NbMo3S7Se (P3m1)

The starting structure is that of MoS2 (P6_3/mmc), with 1/4 of the Mo replaced by Nb and 1/8 of the S replaced by Se in one ordered arrangement.

Method
We optimised the atoms and lattice with plane-wave PBE+D3(BJ) in GPAW, keeping the symmetry.

Computing times, on virtual CPUs of a shared server
Method | k-points | One run
PBE+D3(BJ) (GPAW) | 11×11×1 | 3.2 min on 2 CPUs
rSCAN (VASP) | 11×11×1 | not given
One run is the wall time to compute the 12-atom cell from scratch, at fixed geometry with those k-points, plus any analysis of its bands, orbitals and charges, which differs between methods.

The density of states is a broadened average over interpolated bands, and can be 20% or more from the value at the Fermi level itself. The orbitals' densities at the program's own Fermi level add up to more than the PBE+D3(BJ) density of states. Two such values in three are over 10% too low, and some by half. The formation energy's elemental references include the S8 molecule. The k-mesh alone can make changes of about 3% in the density of states, so its trend here is hardly resolved.

Structure
data_NbMo3S7Se
_symmetry_space_group_name_H-M 'P3m1'
_symmetry_Int_Tables_number 156
_cell_length_a 3.201
_cell_length_b 3.201
_cell_length_c 24.134
_cell_angle_alpha 90
_cell_angle_beta 90
_cell_angle_gamma 120
loop_
_atom_site_label
_atom_site_fract_x
_atom_site_fract_y
_atom_site_fract_z
S1 0.6667 0.3333 0.6864
S2 0.6667 0.3333 0.5581
S3 0.3333 0.6667 0.9432
S4 0.6667 0.3333 0.1927
S5 0.3333 0.6667 0.31
S6 0.6667 0.3333 0.0602
S7 0.3333 0.6667 0.4382
Se1 0.3333 0.6667 0.8087
Nb1 0.3333 0.6667 0.1264
Mo1 0.6667 0.3333 0.8798
Mo2 0.3333 0.6667 0.6222
Mo3 0.6667 0.3333 0.3741

Properties
Property | PBE+D3(BJ)
Formation energy (eV/atom) | −1.007
Volume per atom (Å³) | 17.85
Density of states within 0.4 eV of E_F (states/eV per atom) | 0.19

It has no band gap in PBE+D3(BJ), and the states at the Fermi level are mainly Nb d and S p.